Relaxed structures: BaCuZn2

In BaCuZn2, every Cu atom was replaced by Pd, Ag or Au. Each began in the structure of BaCuZn2, and the atoms and the lattice relaxed within its symmetry.

BaCuZn2 (R3m), relaxed in OFR2 (VASP):
{"group": "R3m", "cell": {"a": 4.304, "c": 16.963}, "sites": [["Ba", "3a", 0, 0, 0.999], ["Cu", "3a", 0, 0, 0.8119], ["Zn", "3a", 0, 0, 0.1874], ["Zn", "3a", 0, 0, 0.4918]]}

BaCuZn2 (R3m), relaxed in r2SCAN+SOC (our DFT code):
{"group": "R3m", "cell": {"a": 4.338, "c": 17.281}, "sites": [["Ba", "3a", 0, 0, 0.0011], ["Cu", "3a", 0, 0, 0.187], ["Zn", "3a", 0, 0, 0.5077], ["Zn", "3a", 0, 0, 0.8142]]}

BaCuZn2 (R3m), relaxed in HISS (our DFT code):
{"group": "R3m", "cell": {"a": 4.427, "c": 17.273}, "sites": [["Ba", "3a", 0, 0, 0.9976], ["Cu", "3a", 0, 0, 0.8134], ["Zn", "3a", 0, 0, 0.1846], ["Zn", "3a", 0, 0, 0.4945]]}

BaCuZn2 (R3m), relaxed in HSE06 (our DFT code):
{"group": "R3m", "cell": {"a": 4.437, "c": 17.258}, "sites": [["Ba", "3a", 0, 0, 0.0019], ["Cu", "3a", 0, 0, 0.1872], ["Zn", "3a", 0, 0, 0.5068], ["Zn", "3a", 0, 0, 0.8141]]}

BaPdZn2 (R3m), relaxed in HISS (our DFT code):
{"group": "R3m", "cell": {"a": 4.513, "c": 16.962}, "sites": [["Ba", "3a", 0, 0, 0.0003], ["Pd", "3a", 0, 0, 0.1865], ["Zn", "3a", 0, 0, 0.5101], ["Zn", "3a", 0, 0, 0.813]]}

BaAgZn2 (R3m), relaxed in HISS (our DFT code):
{"group": "R3m", "cell": {"a": 4.594, "c": 17.454}, "sites": [["Ag", "3a", 0, 0, 0.807], ["Ba", "3a", 0, 0, 0.9964], ["Zn", "3a", 0, 0, 0.1868], ["Zn", "3a", 0, 0, 0.4998]]}

BaAgZn2 (R3m), relaxed in HSE06 (our DFT code):
{"group": "R3m", "cell": {"a": 4.604, "c": 17.422}, "sites": [["Ag", "3a", 0, 0, 0.8064], ["Ba", "3a", 0, 0, 0.9967], ["Zn", "3a", 0, 0, 0.188], ["Zn", "3a", 0, 0, 0.499]]}

BaAuZn2 (R3m), relaxed in PBEsol (our DFT code):
{"group": "R3m", "cell": {"a": 4.475, "c": 16.94}, "sites": [["Au", "3a", 0, 0, 0.8065], ["Ba", "3a", 0, 0, 0.0001], ["Zn", "3a", 0, 0, 0.1909], ["Zn", "3a", 0, 0, 0.4925]]}

BaAuZn2 (R3m), relaxed in OFR2 (VASP):
{"group": "R3m", "cell": {"a": 4.472, "c": 17.041}, "sites": [["Au", "3a", 0, 0, 0.8056], ["Ba", "3a", 0, 0, 0.9999], ["Zn", "3a", 0, 0, 0.1913], ["Zn", "3a", 0, 0, 0.4934]]}

BaAuZn2 (R3m), relaxed in r2SCAN+SOC (our DFT code):
{"group": "R3m", "cell": {"a": 4.495, "c": 17.283}, "sites": [["Au", "3a", 0, 0, 0.8073], ["Ba", "3a", 0, 0, 0.0006], ["Zn", "3a", 0, 0, 0.1902], ["Zn", "3a", 0, 0, 0.492]]}

BaAuZn2 (R3m), relaxed in HISS (our DFT code):
{"group": "R3m", "cell": {"a": 4.555, "c": 17.397}, "sites": [["Au", "3a", 0, 0, 0.8101], ["Ba", "3a", 0, 0, 0.001], ["Zn", "3a", 0, 0, 0.1881], ["Zn", "3a", 0, 0, 0.491]]}

BaAuZn2 (R3m), relaxed in HSE06 (our DFT code):
{"group": "R3m", "cell": {"a": 4.571, "c": 17.323}, "sites": [["Au", "3a", 0, 0, 0.1908], ["Ba", "3a", 0, 0, 0.9989], ["Zn", "3a", 0, 0, 0.5099], ["Zn", "3a", 0, 0, 0.8103]]}

BaAuZn2 (R3m), held on the lattice of BaCuZn2, relaxed in r2SCAN (our DFT code):
{"group": "R3m", "cell": {"a": 4.337, "c": 17.29}, "sites": [["Au", "3a", 0, 0, 0.2003], ["Ba", "3a", 0, 0, 0.0019], ["Zn", "3a", 0, 0, 0.499], ["Zn", "3a", 0, 0, 0.8087]]}

BaAuZn2 (R3m), held on the lattice of BaCuZn2, relaxed in PBEsol (our DFT code):
{"group": "R3m", "cell": {"a": 4.308, "c": 16.921}, "sites": [["Au", "3a", 0, 0, 0.799], ["Ba", "3a", 0, 0, 0.9979], ["Zn", "3a", 0, 0, 0.1923], ["Zn", "3a", 0, 0, 0.501]]}

BaAuZn2 (R3m), held on the lattice of BaCuZn2, relaxed in r2SCAN+SOC (our DFT code):
{"group": "R3m", "cell": {"a": 4.338, "c": 17.28}, "sites": [["Au", "3a", 0, 0, 0.801], ["Ba", "3a", 0, 0, 0.9991], ["Zn", "3a", 0, 0, 0.1915], ["Zn", "3a", 0, 0, 0.4985]]}

BaAuZn2 (R3m), held on the lattice of BaCuZn2, relaxed in HISS (our DFT code):
{"group": "R3m", "cell": {"a": 4.427, "c": 17.274}, "sites": [["Au", "3a", 0, 0, 0.1925], ["Ba", "3a", 0, 0, 0.999], ["Zn", "3a", 0, 0, 0.5079], ["Zn", "3a", 0, 0, 0.8105]]}

BaAuZn2 (R3m), held on the lattice of BaCuZn2, relaxed in HSE06 (our DFT code):
{"group": "R3m", "cell": {"a": 4.438, "c": 17.256}, "sites": [["Au", "3a", 0, 0, 0.8065], ["Ba", "3a", 0, 0, 0.0011], ["Zn", "3a", 0, 0, 0.1912], ["Zn", "3a", 0, 0, 0.4913]]}
